SbB3N4 (Imm2)

This crystal was modelled from AlB3N4 (Imm2; itself made from BN by substitution) by replacing Al by Sb.

How was it computed?
Structure relaxed by rVV10 in a DFT program.

Computing times, on virtual CPUs of a shared Intel Xeon (Granite Rapids) server
Method | k-points | One run
rVV10 | 13×13×13 | 4 min on 2 CPUs
r2SCAN+rVV10 | 13×13×13 | 4.9 min on 1 CPU
One run is the wall time to compute the 8-atom cell from scratch, at fixed geometry with those k-points, plus any analysis of its bands, orbitals and charges, which differs between methods.

An atom moved by 1.1 Å as the cell relaxed, so its bonds may not be those that it was built with. The cell's proportions changed by 32% as it relaxed. A machine-learned potential finds that this structure, once disturbed, distorts and gains at least 222 meV per atom. The density of states is a broadened average over interpolated bands, and can be 20% or more from the value at the Fermi level itself. The geometry comes from the rVV10 functional, which tends to make lattice constants too large, by up to about 3%.

Where are the atoms?
data_SbB3N4
_symmetry_space_group_name_H-M 'Imm2'
_symmetry_Int_Tables_number 44
_cell_length_a 2.645
_cell_length_b 13.355
_cell_length_c 6.235
_cell_angle_alpha 90
_cell_angle_beta 90
_cell_angle_gamma 90
loop_
_atom_site_label
_atom_site_fract_x
_atom_site_fract_y
_atom_site_fract_z
B1 0 0 0.0748
B2 0 0.2615 0.6707
N1 0.5 0 0.1832
N2 0 0.242 0.1696
N3 0 0 0.8447
Sb1 0 0.5 0.0501

What does the calculation predict?
Property | rVV10
Formation energy (eV/atom) | −0.076
Volume per atom (Å³) | 13.77
Density of states at E_F (states/eV per atom) | 0.21

It has no band gap in rVV10, and the states at the Fermi level are mainly N p. The tight-binding model GFN1-xTB disagrees on the density of states at E_F, giving 0.40 states/eV per atom.